Tetragonal SnPb7S2Se4Te2 from first principles

SnPb7S2Se4Te2 was derived from Ge4SSe2Te (P4/mmm; itself made from GeSe by substitution) by replacing Ge by Sn, then replacing 87.5% of the Sn by Pb in an ordered pattern.

The geometry is from r2SCAN (our DFT code, 500 eV cutoff) under symmetry constraints. Single-point runs followed with the hybrid HSE06 (our DFT code). Values from PBEsol (our DFT code) follow a separate relaxation.

Computing times, on virtual CPUs of a shared AMD EPYC server
Method | k-points | One run
r2SCAN (our DFT code) | 5×5×5 | 78 s on 2 CPUs
r2SCAN (GPAW) | 5×5×5 | not given
PBEsol (our DFT code) | 5×5×5 | 1.7 min on 1 CPU
r2SCAN+SOC (our DFT code) | 5×5×5 | 4 min on 12 CPUs
HISS+SOC (our DFT code) | 3×3×3 | 2.6 min on 16 CPUs
HSE06 (our DFT code) | 5×5×5 | 53 s on 16 CPUs
One run is the wall time to compute the 16-atom cell from scratch, at fixed geometry with those k-points, plus any analysis of its bands, orbitals and charges, which differs between methods.

A machine-learned potential finds that this structure, once disturbed, distorts and gains at least 11 meV per atom. Spin-orbit coupling is left out of the properties listed below, though the crystal holds Pb and Te. The formation energy's elemental references include the S8 molecule.

The crystal is tetragonal (I4/mmm). Its primitive cell in fractional coordinates:
a, b, c = 6.232, 6.232, 13.138 Å; α, β, γ = 103.72°, 103.72°, 90°
S 0 0.5 0
S 0.5 0 0
Pb 0 0 0
Pb 0.1183 0.6183 0.2366
Pb 0.6183 0.1183 0.2366
Pb 0.2512 0.2512 0.5024
Pb 0.7488 0.7488 0.4976
Pb 0.3817 0.8817 0.7634
Pb 0.8817 0.3817 0.7634
Sn 0.5 0.5 0
Se 0.1236 0.1236 0.2472
Se 0.6208 0.6208 0.2417
Se 0.3792 0.3792 0.7583
Se 0.8764 0.8764 0.7528
Te 0.25 0.75 0.5
Te 0.75 0.25 0.5

The polar vibrations of monochalcogenides of Ge, Sn or Pb are sensitive to the pseudopotential, the basis and, with a narrow gap or none, the k-mesh. Under one functional, two programs can differ on them by tens of cm⁻¹, and even on whether the cell is stable, so a difference between methods needn't come from the functional. At 0 K, PBEsol finds it unstable, with imaginary vibration at the zone centre (down to 115i cm⁻¹).

Property | Method and value
Band gap (eV) | r2SCAN gives 0.28, HSE06 gives 0.40, PBEsol gives 0.00
Formation energy (eV/atom) | r2SCAN gives −0.568, PBEsol gives −0.454
Volume per atom (Å³) | r2SCAN gives 30.04, PBEsol gives 28.92
Harmonic-mean electron mass (m_e) | HSE06 gives 0.143

The r2SCAN gap is so narrow that the bands may be crossed or inverted.